Relaxed structures: Ba3WO6

In Ba3WO6, a fraction x of the Ba atoms was replaced by Sr. Every composition used one cell of 10 atoms with 3 of these sites, and the atoms and the lattice relaxed.

Ba3WO6 (C2/m), relaxed in vdW-DF (SIESTA):
{"group": "C2/m", "cell": {"a": 10.721, "b": 6.212, "c": 6.405, "beta": 123.53}, "sites": [["Ba", "2a", 0, 0, 0], ["Ba", "4i", 0.2435, 0, 0.7284], ["O", "4i", 0.2055, 0.5, 0.8014], ["O", "8j", 0.0574, 0.2772, 0.35], ["W", "2d", 0, 0.5, 0.5]]}

Ba2SrWO6 (C2/m), relaxed in vdW-DF (SIESTA):
{"group": "C2/m", "cell": {"a": 10.623, "b": 6.139, "c": 6.233, "beta": 124.99}, "sites": [["Ba", "4i", 0.2476, 0, 0.7409], ["O", "4i", 0.2189, 0.5, 0.7904], ["O", "8j", 0.0396, 0.2746, 0.3217], ["Sr", "2a", 0, 0, 0], ["W", "2d", 0, 0.5, 0.5]]}

BaSr2WO6 (C2/m), unstable to distortion according to a learned potential, relaxed in PBEsol (our DFT code):
{"group": "C2/m", "cell": {"a": 10.161, "b": 5.945, "c": 6.06, "beta": 121.44}, "sites": [["Ba", "2a", 0, 0, 0], ["O", "4i", 0.1959, 0.5, 0.827], ["O", "8j", 0.0782, 0.2729, 0.3705], ["Sr", "4i", 0.2427, 0, 0.7125], ["W", "2d", 0, 0.5, 0.5]]}

Sr3WO6 (C2/m), unstable to distortion according to a learned potential, relaxed in PBEsol (our DFT code):
{"group": "C2/m", "cell": {"a": 10.036, "b": 5.874, "c": 5.948, "beta": 123.42}, "sites": [["O", "4i", 0.2124, 0.5, 0.824], ["O", "8j", 0.0656, 0.2701, 0.3487], ["Sr", "2a", 0, 0, 0], ["Sr", "4i", 0.2446, 0, 0.7217], ["W", "2d", 0, 0.5, 0.5]]}

Sr3WO6 (C2/m), unstable to distortion according to a learned potential, relaxed in vdW-DF (SIESTA):
{"group": "C2/m", "cell": {"a": 10.272, "b": 5.998, "c": 6.07, "beta": 123.45}, "sites": [["O", "4i", 0.2121, 0.5, 0.8215], ["O", "8j", 0.0637, 0.271, 0.3472], ["Sr", "2a", 0, 0, 0], ["Sr", "4i", 0.2444, 0, 0.7224], ["W", "2d", 0, 0.5, 0.5]]}
